Computed properties of Ti5Pt (C2/m)

Ti5Pt was derived from V5Pt (C2/m) by replacing V by Ti.

How was it computed?
Structure relaxed by PBEsol in a DFT program. Relaxed separately: the machine-learned potential PET-OMat-S and r2SCAN.

Computing times, on virtual CPUs of a shared AMD EPYC server
Method | k-points | One run
PBEsol | 14×14×7 | 86 s on 1 CPU
r2SCAN | 14×14×7 | 85 s on 1 CPU
PET-OMat-S | n/a | under 1 s on 1 CPU
One run is the wall time to compute the 6-atom cell from scratch, at fixed geometry with those k-points, plus any analysis of its bands, orbitals and charges, which differs between methods.

The density of states is a broadened average over interpolated bands, and can be 20% or more from the value at the Fermi level itself.

Where are the atoms?
data_Ti5Pt
_symmetry_space_group_name_H-M 'C2/m'
_symmetry_Int_Tables_number 12
_cell_length_a 10.01
_cell_length_b 3.104
_cell_length_c 6.521
_cell_angle_alpha 90
_cell_angle_beta 109.67
_cell_angle_gamma 90
loop_
_atom_site_label
_atom_site_fract_x
_atom_site_fract_y
_atom_site_fract_z
Ti1 0 0 0
Ti2 0.3391 0 0.6581
Ti3 0.3307 0 0.173
Pt1 0 0 0.5

What does the calculation predict?
Formation energy (eV/atom): PBEsol gives −0.362, PET-OMat-S gives −0.345, r2SCAN gives −0.374
Volume per atom (Å³): PBEsol gives 15.90, PET-OMat-S gives 16.58, r2SCAN gives 16.38
Bulk modulus (GPa): PBEsol gives 142, PET-OMat-S gives 123, r2SCAN gives 138
Density of states at E_F (states/eV per atom): PBEsol gives 1.46, r2SCAN gives 1.33
Shear modulus (GPa): PBEsol gives 55, PET-OMat-S gives 39, r2SCAN gives 58
Debye temperature from elasticity (K): PBEsol gives 359, PET-OMat-S gives 304, r2SCAN gives 368
Highest phonon at Γ (cm⁻¹): PBEsol gives 286, PET-OMat-S gives 272, r2SCAN gives 286

It has no band gap in PBEsol, and the states at the Fermi level are mainly Ti d.

What is known of its stability?
At 0 K, PBEsol finds no imaginary vibration at the zone centre.